Relaxed structures: IrCo

Films of IrCo with (11-20) faces were cut to different thicknesses. Each has the bulk's composition, and bare surfaces. Indices refer to the conventional cell of the ordered crystal (R-3m). On the cubic axes of the simpler crystal in which Co and Ir aren't told apart, (11-20) is of the type {110}. The in-plane lattice was held at the bulk's, and all atoms relaxed.

The (11-20) surface of IrCo (R-3m), 4.0 Å film, spin-polarized, not the ground state, relaxed in PBE (VASP):
6
Lattice="4.4743 -0.0031 0 -1.5842 4.3354 0 0 0 15.663" pbc="T T F"
Ir -0.792 2.168 6.597
Co 2.237 -0.002 6.666
Ir 0 0 7.831
Co 1.445 2.166 7.831
Co 2.237 -0.002 8.997
Ir -0.792 2.168 9.066

The (11-20) surface of IrCo (R-3m), 5.3 Å film, spin-polarized, not the ground state, relaxed in PBE (VASP):
8
Lattice="4.4743 -0.0031 0 -1.5842 4.3354 0 0 0 16.9945" pbc="T T F"
Co 2.237 -0.002 6.66
Ir -0.792 2.168 6.66
Ir 0 0 7.669
Co 1.445 2.166 7.8
Co 2.237 -0.002 9.194
Ir -0.792 2.168 9.325
Ir 0 0 10.334
Co 1.445 2.166 10.334

The (11-20) surface of IrCo (R-3m), 6.7 Å film, spin-polarized, not the ground state, relaxed in PBE (VASP):
10
Lattice="4.4743 -0.0031 0 -1.5842 4.3354 0 0 0 18.326" pbc="T T F"
Ir -0.792 2.168 6.604
Co 2.237 -0.002 6.691
Ir 0 0 7.758
Co 1.445 2.166 7.797
Co 2.237 -0.002 9.163
Ir -0.792 2.168 9.163
Co 1.445 2.166 10.528
Ir 0 0 10.568
Co 2.237 -0.002 11.635
Ir -0.792 2.168 11.722

The (11-20) surface of IrCo (R-3m), 8.0 Å film, spin-polarized, not the ground state, relaxed in PBE (VASP):
12
Lattice="4.4743 -0.0031 0 -1.5842 4.3354 0 0 0 19.6575" pbc="T T F"
Ir -0.792 2.168 6.599
Co 2.237 -0.002 6.715
Ir 0 0 7.801
Co 1.445 2.166 7.763
Co 2.237 -0.002 9.194
Ir -0.792 2.168 9.159
Ir 0 0 10.499
Co 1.445 2.166 10.464
Co 2.237 -0.002 11.894
Ir -0.792 2.168 11.856
Co 1.445 2.166 12.943
Ir 0 0 13.058
